Hexagonal GaAlNP from first principles

The starting structure is that of AlN (P6_3/mmc), with 1/2 of the N replaced by P and 1/2 of the Al replaced by Ga in one ordered arrangement.

PBE: plane-wave DFT (ABINIT), gave the structure
SevenNet-0: machine-learned potential, relaxed for itself
revTPSS: meta-GGA DFT (VASP), relaxed for itself
RPBE: plane-wave DFT (VASP), relaxed for itself

Computing times, on virtual CPUs of a shared server
Method | k-points | One run
PBE (ABINIT) | 11×11×7 | 2.5 min on 2 CPUs
RPBE (VASP) | 11×11×7 | not given
revTPSS (VASP) | 11×11×7 | not given
SevenNet-0 | n/a | under 1 s on 1 CPU
One run is the wall time to compute the 4-atom cell from scratch, at fixed geometry with those k-points, plus any analysis of its bands, orbitals and charges, which differs between methods.

A machine-learned potential finds that this structure, once disturbed, distorts and gains at least 356 meV per atom. The formation energy's elemental references include orthorhombic P.

The crystal is hexagonal (P-6m2). Its primitive cell in fractional coordinates:
a, b, c = 3.727, 3.727, 5.238 Å; α, β, γ = 90°, 90°, 120°
N 0.3333 0.6667 0.5
Al 0 0 0.5
P 0 0 0
Ga 0.3333 0.6667 0

Al has 3 N at 2.15 and 2 P at 2.62 Å; Ga has 3 P at 2.15 Å.

At 0 K, SevenNet-0 finds it unstable, with imaginary vibration at the zone centre (down to 324i cm⁻¹).

Formation energy (eV/atom): PBE gives −0.043, SevenNet-0 gives −0.111, RPBE gives 0.024
Volume per atom (Å³): PBE gives 15.76, SevenNet-0 gives 14.82, revTPSS gives 15.33, RPBE gives 16.07
Bulk modulus (GPa): SevenNet-0 gives 114

It has no band gap in PBE.